Relaxed structures: MgCdZnO3

In MgCdZnO3, every Mg atom was replaced by Ca or Sn. Each began in the structure of MgCdZnO3, and the atoms and the lattice relaxed within its symmetry.

MgCdZnO3 (P21/m), relaxed in PBEsol (our DFT code):
{"group": "P2_1/m", "cell": {"a": 5.47, "b": 3.088, "c": 7.588, "beta": 90.06}, "sites": [["Cd", "2e", 0.0811, 0.75, 0.3308], ["Mg", "2e", 0.4214, 0.75, 0.6719], ["O", "2e", 0.1086, 0.75, 0.8485], ["O", "2e", 0.2798, 0.25, 0.5114], ["O", "2e", 0.4251, 0.75, 0.1633], ["Zn", "2e", 0.2557, 0.25, 0.0009]]}

MgCdZnO3 (P21/m), relaxed in HSE06 (VASP):
{"group": "P2_1/m", "cell": {"a": 5.503, "b": 3.094, "c": 7.613, "beta": 90.29}, "sites": [["Cd", "2e", 0.0808, 0.75, 0.3302], ["Mg", "2e", 0.4222, 0.75, 0.67], ["O", "2e", 0.1117, 0.75, 0.8465], ["O", "2e", 0.2798, 0.25, 0.5109], ["O", "2e", 0.4242, 0.75, 0.1647], ["Zn", "2e", 0.2589, 0.25, 0.9982]]}

MgCdZnO3 (P21/m), relaxed in LDA (CP2K):
{"group": "P2_1/m", "cell": {"a": 5.457, "b": 3.07, "c": 7.541, "beta": 90.06}, "sites": [["Cd", "2e", 0.0797, 0.75, 0.3296], ["Mg", "2e", 0.4233, 0.75, 0.671], ["O", "2e", 0.1114, 0.75, 0.8497], ["O", "2e", 0.28, 0.25, 0.5112], ["O", "2e", 0.4239, 0.75, 0.1624], ["Zn", "2e", 0.2567, 0.25, 0.0008]]}

CaCdZnO3 (P21/m), relaxed in PBEsol (our DFT code):
{"group": "P2_1/m", "cell": {"a": 5.53, "b": 3.27, "c": 7.906, "beta": 90.0}, "sites": [["Ca", "2e", 0.4121, 0.75, 0.6815], ["Cd", "2e", 0.0867, 0.75, 0.3275], ["O", "2e", 0.0725, 0.75, 0.8536], ["O", "2e", 0.2556, 0.25, 0.5021], ["O", "2e", 0.4214, 0.75, 0.1443], ["Zn", "2e", 0.2475, 0.25, 0.0054]]}

CaCdZnO3 (P21/m), relaxed in HSE06 (VASP):
{"group": "P2_1/m", "cell": {"a": 5.584, "b": 3.281, "c": 7.969, "beta": 90.04}, "sites": [["Ca", "2e", 0.4131, 0.25, 0.3193], ["Cd", "2e", 0.0858, 0.25, 0.6728], ["O", "2e", 0.0749, 0.25, 0.147], ["O", "2e", 0.2536, 0.75, 0.4983], ["O", "2e", 0.4191, 0.25, 0.8547], ["Zn", "2e", 0.2468, 0.75, 0.9945]]}

CaCdZnO3 (P21/m), relaxed in LDA (CP2K):
{"group": "P2_1/m", "cell": {"a": 5.497, "b": 3.246, "c": 7.844, "beta": 90.12}, "sites": [["Ca", "2e", 0.413, 0.75, 0.6823], ["Cd", "2e", 0.0864, 0.75, 0.3276], ["O", "2e", 0.0737, 0.75, 0.8551], ["O", "2e", 0.2568, 0.25, 0.5027], ["O", "2e", 0.4205, 0.75, 0.1431], ["Zn", "2e", 0.2473, 0.25, 0.005]]}
